Crystal record: C8H4Cr2Se8P2 (Cmce)

C8H4Cr2Se8P2 was modelled from C8H4Cr2O8P2 (Cmce) by replacing O by Se.

How was it computed?
r2SCAN+rVV10: meta-GGA DFT (our DFT code), gave the structure
HSE06: hybrid DFT (our DFT code), at the r2SCAN+rVV10 geometry

Computing times, on virtual CPUs of a shared Intel Xeon server
Method | k-points | One run
r2SCAN+rVV10 (our DFT code) | 3×3×2 | 2 min on 6 CPUs
r2SCAN+rVV10 (VASP) | 3×3×2 | not given
mBEEF (VASP) | 3×3×2 | not given
r2SCAN (VASP) | 3×3×2 | not given
r2SCAN0 (VASP) | 2×2×1 | not given
HSE06 (our DFT code) | 2×2×2 | 4.9 min on 8 CPUs
One run is the wall time to compute the 48-atom cell from scratch, at fixed geometry with those k-points, plus any analysis of its bands, orbitals and charges, which differs between methods. Semilocal runs correct the energies, forces and stresses of HSE06 (our DFT code) for a coarse k-mesh, and a single run's time leaves them out.

The properties listed below are for a state with no moment on Cr. The formation energy's elemental references include diamond-cubic C and orthorhombic P. The HSE06 k-mesh is coarse, which can put its gap about 0.05 eV off. A review of the runs doubts the harmonic-mean electron mass from r2SCAN (VASP), as the result may have an error that comes from the set-up or the analysis.

Where are the atoms?
{"space_group": "Cmce (No. 64)", "abc_angstrom": [14.689, 12.915, 11.495], "angles": [90, 90, 90], "sites": [["H", "8f", 0, 0.2753, 0.4742], ["H", "8f", 0, 0.3532, 0.3071], ["C", "16g", 0.1075, 0.0687, 0.1432], ["C", "16g", 0.3031, 0.4212, 0.0523], ["Se", "16g", 0.1285, 0.1273, 0.2719], ["Se", "16g", 0.2088, 0.3577, 0.0968], ["P", "8f", 0, 0.3763, 0.4271], ["Cr", "8d", 0.1018, 0, 0]]}

What does the calculation predict?
Property | r2SCAN+rVV10 | HSE06
Band gap (eV) | 0.99 | 1.49
Formation energy (eV/atom) | 0.681 | n/a
Volume per atom (Å³) | 22.71 | n/a
Harmonic-mean electron mass (m_e) | 1.140 | 1.074

In r2SCAN+rVV10 the gap is direct; the valence edge is mainly Se p and Cr d; the conduction edge is mainly C p and Se p. mBEEF in the program VASP disagrees on the harmonic-mean electron mass, giving 4.183 m_e. rVV10 in our DFT code disagrees on the harmonic-mean electron mass, giving 2.040 m_e.

What is known of its stability?
At 0 K, rVV10 in our DFT code finds almost no stiffness against one strain. In r2SCAN+rVV10 it is unstable against its elements.